Computed properties of TaTiCo4Mo2 (P-4m2)

This crystal was derived from TaNbW4Mo2 (P-4m2) by replacing W by Co, then replacing Nb by Ti.

We optimised the atoms and lattice with plane-wave r2SCAN in VASP, keeping the symmetry. For comparison we relaxed it with PBEsol (VASP) and the machine-learned potential PET-OMat-S.

Computing times, on virtual CPUs of a shared AMD EPYC server
Method | k-points | One run
r2SCAN (VASP) | 9×9×7 | 4.1 min on 6 CPUs
PBEsol (VASP) | 9×9×7 | 83 s on 4 CPUs
PET-OMat-S | n/a | under 1 s on 1 CPU
One run is the wall time to compute the 8-atom cell from scratch, at fixed geometry with those k-points, plus any analysis of its bands, orbitals and charges, which differs between methods.

The properties listed below are for a state with no moment on Co. The density of states is a broadened average over interpolated bands, and can be 20% or more from the value at the Fermi level itself.

Property | r2SCAN | PBEsol | PET-OMat-S
Formation energy (eV/atom) | 0.202 | 0.035 | 0.076
Volume per atom (Å³) | 12.97 | 12.76 | 13.27
Bulk modulus (GPa) | n/a | n/a | 189
Density of states at E_F (states/eV per atom) | 0.98 | 1.00 | n/a

It has no band gap in r2SCAN, and the states at the Fermi level are mainly Co d and Mo d.

At 0 K, PET-OMat-S finds no imaginary vibration in a supercell of 64 atoms. In r2SCAN it is unstable against its elements.

The crystal is tetragonal (P-4m2). Its primitive cell in POSCAR format:
TaTiCo4Mo2
1.0
-4.1842 0 0
0 -4.1842 0
0 0 5.9278
Ti Mo Ta Co
1 2 1 4
Direct
0.5 0.5 0.5
0 0.5 0.7411
0.5 0 0.2589
0 0 0
0.5 0.5 0
0 0 0.5
0 0.5 0.252
0.5 0 0.748